Orthorhombic Mn3Pt4Ni4 from first principles

This crystal was derived from Fe3Pt4Ni4 (Immm) by replacing Fe by Mn.

How was it computed?
Structure relaxed by r2SCAN in our DFT code. Relaxed separately: PBEsol (our DFT code).

Computing times, on virtual CPUs of a shared AMD EPYC server
Method | k-points | One run
r2SCAN (our DFT code) | 11×11×11 | 2.7 min on 6 CPUs
r2SCAN (VASP) | 11×11×11 | not given
PBEsol (our DFT code) | 11×11×11 | 3 min on 4 CPUs
One run is the wall time to compute the 11-atom cell from scratch, at fixed geometry with those k-points, plus any analysis of its bands, orbitals and charges, which differs between methods.

r2SCAN tends to overstate a metal's moments. The formation energy's elemental references include antiferromagnetic fcc Mn. The density of states is a broadened average over interpolated bands, and can be 20% or more from the value at the Fermi level itself. The spins were started parallel, and another order may lie lower. The k-mesh alone can make changes of about 3% in the density of states, so its trend here is hardly resolved.

Where are the atoms?
data_Mn3Pt4Ni4
_symmetry_space_group_name_H-M 'Immm'
_symmetry_Int_Tables_number 71
_cell_length_a 2.757
_cell_length_b 3.513
_cell_length_c 30.376
_cell_angle_alpha 90
_cell_angle_beta 90
_cell_angle_gamma 90
loop_
_atom_site_label
_atom_site_fract_x
_atom_site_fract_y
_atom_site_fract_z
Mn1 0 0 0
Mn2 0 0 0.3629
Ni1 0 0 0.0958
Ni2 0 0 0.2688
Pt1 0 0 0.185
Pt2 0 0 0.4511

What does the calculation predict?
Property | r2SCAN | PBEsol
Formation energy (eV/atom) | −0.329 | −0.144
Spin moment per atom (μB) | 1.43 | 0.86
Volume per atom (Å³) | 13.37 | 12.67
Density of states within 0.4 eV of E_F (states/eV per atom) | 0.77 | 1.35

It has no band gap in r2SCAN, and the states at the Fermi level are mainly Ni d and Pt d. The machine-learned potential SevenNet-0 has no result, as it relaxes the crystal to another structure.